Crystal record: CaAu2AlS4 (I-42m)

This crystal was built from CaAg2AlS4 (I-42m) by replacing Ag by Au.

We optimised the atoms and lattice with plane-wave r2SCAN in our DFT code, keeping the symmetry. For comparison we relaxed it with PBEsol (our DFT code) and the machine-learned potential SevenNet-0.

Computing times, on virtual CPUs of a shared AMD EPYC server
Method | k-points | One run
r2SCAN (our DFT code) | 7×7×7 | 53 s on 1 CPU
r2SCAN (GPAW) | 7×7×7 | not given
PBEsol (our DFT code) | 7×7×7 | 33 s on 1 CPU
v2-sregTM (VASP) | 7×7×7 | not given
MS2 (GPAW) | 7×7×7 | not given
HSE06 (our DFT code) | 6×6×6 | 66 s on 4 CPUs
HSEsol+SOC (our DFT code) | 6×6×6 | 2.5 min on 16 CPUs
SevenNet-0 | n/a | under 1 s on 1 CPU
One run is the wall time to compute the 8-atom cell from scratch, at fixed geometry with those k-points, plus any analysis of its bands, orbitals and charges, which differs between methods.

A machine-learned potential finds that this structure, once disturbed, distorts and gains at least 21 meV per atom. The formation energy's elemental references include the S8 molecule. The density of states is a broadened average over interpolated bands, and can be 20% or more from the value at the Fermi level itself.

Method | Formation energy (eV/atom) | Volume per atom (Å³) | Density of states at E_F (states/eV per atom) | Highest phonon at Γ (cm⁻¹)
r2SCAN | −0.949 | 20.60 | 0.26 | n/a
PBEsol | −0.826 | 19.93 | 0.26 | 430
SevenNet-0 | −0.837 | 20.72 | n/a | 415

It has no band gap in r2SCAN, and the states at the Fermi level are mainly S p and Au d. It has none in HSE06 or HSEsol+SOC either.

At 0 K, PBEsol finds it unstable, with imaginary vibration at the zone centre (down to 47i cm⁻¹).

The crystal is tetragonal (I-42m). Its primitive cell in JSON:
{"lattice_angstrom": [[-3.409, 3.409, 3.5452], [3.409, -3.409, 3.5452], [3.409, 3.409, -3.5452]], "species": ["Al", "S", "S", "S", "S", "Ca", "Au", "Au"], "fractional": [[0.5, 0.5, 0.0], [0.5001, 0.5001, 0.3797], [0.4999, 0.8796, 0.0], [0.1204, 0.1204, 0.6203], [0.8796, 0.4999, 0.0], [0.0, 0.0, 0.0], [0.75, 0.25, 0.5], [0.25, 0.75, 0.5]]}